Relaxed structures: TiNb4

In TiNb4, a fraction x of the Ti atoms was replaced by Ta. Every composition used one cell of 15 atoms with 3 of these sites, and the atoms and the lattice relaxed.

TiNb4 (I4/m), relaxed in r2SCAN+SOC:
{"group": "I4/m", "cell": {"a": 7.344, "c": 3.303}, "sites": [["Nb", "8h", 0.1071, 0.6953, 0], ["Ti", "2b", 0, 0, 0.5]]}

TiNb4 (I4/m), relaxed in HSE06:
{"group": "I4/m", "cell": {"a": 7.328, "c": 3.291}, "sites": [["Nb", "8h", 0.1094, 0.6945, 0], ["Ti", "2b", 0, 0, 0.5]]}

TiNb4 (I4/m), relaxed in HSE03:
{"group": "I4/m", "cell": {"a": 7.328, "c": 3.294}, "sites": [["Nb", "8h", 0.1086, 0.6947, 0], ["Ti", "2b", 0, 0, 0.5]]}

TaTi2Nb12 (I4/m), relaxed in PBEsol:
{"group": "I4/m", "cell": {"a": 7.288, "c": 9.809}, "sites": [["Nb", "8h", 0.1021, 0.3031, 0.5], ["Nb", "16i", 0.1058, 0.3031, 0.1663], ["Ta", "2a", 0, 0, 0], ["Ti", "4e", 0, 0, 0.3327]]}

TaTi2Nb12 (I4/m), relaxed in r2SCAN+SOC:
{"group": "I4/m", "cell": {"a": 7.354, "c": 9.916}, "sites": [["Nb", "8h", 0.1035, 0.3035, 0.5], ["Nb", "16i", 0.1069, 0.3036, 0.1662], ["Ta", "2a", 0, 0, 0], ["Ti", "4e", 0, 0, 0.3321]]}

TaTi2Nb12 (I4/m), relaxed in HSE06:
{"group": "I4/m", "cell": {"a": 7.332, "c": 9.897}, "sites": [["Nb", "8h", 0.1046, 0.3036, 0.5], ["Nb", "16i", 0.1094, 0.3047, 0.1662], ["Ta", "2a", 0, 0, 0], ["Ti", "4e", 0, 0, 0.331]]}

TaTi2Nb12 (I4/m), relaxed in HSE03:
{"group": "I4/m", "cell": {"a": 7.335, "c": 9.898}, "sites": [["Nb", "8h", 0.1042, 0.3037, 0.5], ["Nb", "16i", 0.1085, 0.3045, 0.1662], ["Ta", "2a", 0, 0, 0], ["Ti", "4e", 0, 0, 0.3315]]}

Ta2TiNb12 (I4/m), relaxed in PBEsol:
{"group": "I4/m", "cell": {"a": 7.302, "c": 9.82}, "sites": [["Nb", "8h", 0.1055, 0.3017, 0], ["Nb", "16i", 0.1026, 0.3024, 0.333], ["Ta", "4e", 0, 0, 0.1677], ["Ti", "2b", 0, 0, 0.5]]}

Ta2TiNb12 (I4/m), relaxed in r2SCAN+SOC:
{"group": "I4/m", "cell": {"a": 7.369, "c": 9.912}, "sites": [["Nb", "8h", 0.1063, 0.3023, 0], ["Nb", "16i", 0.1037, 0.3027, 0.333], ["Ta", "4e", 0, 0, 0.1674], ["Ti", "2b", 0, 0, 0.5]]}

Ta2TiNb12 (I4/m), relaxed in HSE06:
{"group": "I4/m", "cell": {"a": 7.345, "c": 9.897}, "sites": [["Nb", "8h", 0.1081, 0.3037, 0], ["Nb", "16i", 0.105, 0.3036, 0.3336], ["Ta", "4e", 0, 0, 0.1685], ["Ti", "2b", 0, 0, 0.5]]}

Ta2TiNb12 (I4/m), relaxed in HSE03:
{"group": "I4/m", "cell": {"a": 7.35, "c": 9.892}, "sites": [["Nb", "8h", 0.1075, 0.3032, 0], ["Nb", "16i", 0.1044, 0.3034, 0.3334], ["Ta", "4e", 0, 0, 0.1683], ["Ti", "2b", 0, 0, 0.5]]}

TaNb4 (I4/m), relaxed in PBEsol:
{"group": "I4/m", "cell": {"a": 7.311, "c": 3.279}, "sites": [["Nb", "8h", 0.1026, 0.6987, 0], ["Ta", "2b", 0, 0, 0.5]]}

TaNb4 (I4/m), relaxed in r2SCAN+SOC:
{"group": "I4/m", "cell": {"a": 7.38, "c": 3.305}, "sites": [["Nb", "8h", 0.1036, 0.6985, 0], ["Ta", "2b", 0, 0, 0.5]]}

TaNb4 (I4/m), relaxed in HSE06:
{"group": "I4/m", "cell": {"a": 7.362, "c": 3.296}, "sites": [["Nb", "8h", 0.1048, 0.6976, 0], ["Ta", "2b", 0, 0, 0.5]]}

TaNb4 (I4/m), relaxed in HSE03:
{"group": "I4/m", "cell": {"a": 7.364, "c": 3.297}, "sites": [["Nb", "8h", 0.1042, 0.6979, 0], ["Ta", "2b", 0, 0, 0.5]]}
